Relaxed structures: InGaS2

Sheets with different numbers of (0001) layers were taken from layered InGaS2, stacked as in the bulk. Each sheet stands free in vacuum, and its atoms and in-plane lattice relaxed.

A sheet of InGaS2 (P-3m1), 1 layer, relaxed in PBE+D3(BJ) (GPAW):
4
Lattice="3.7251 0 0 -1.8625 3.226 0 0 0 17.9312" pbc="T T F"
S 1.863 1.075 6.495
In 0 2.151 7.769
Ga 0 2.151 10.392
S 1.863 1.075 11.446

A sheet of InGaS2 (P-3m1), 2 layers, relaxed in PBE+D3(BJ) (GPAW):
8
Lattice="3.726 0 0 -1.863 3.2268 0 0 0 25.909" pbc="T T F"
S 1.863 1.076 6.491
In 0 2.151 7.764
Ga 0 2.151 10.385
S 1.863 1.076 11.434
S 0 2.151 14.475
Ga 1.863 1.076 15.524
In 1.863 1.076 18.145
S 0 2.151 19.418

A sheet of InGaS2 (P-3m1), 3 layers, relaxed in PBE+D3(BJ) (GPAW):
12
Lattice="3.727 0 0 -1.8635 3.2277 0 0 0 33.802" pbc="T T F"
S 1.864 1.076 6.5
In 0 2.152 7.772
Ga 0 2.152 10.393
S 1.864 1.076 11.441
S 0 2.152 14.473
Ga 1.864 1.076 15.52
In 1.864 1.076 18.139
S 0 2.152 19.406
S 1.864 1.076 22.37
In 0 2.152 23.637
Ga 0 2.152 26.259
S 1.864 1.076 27.311
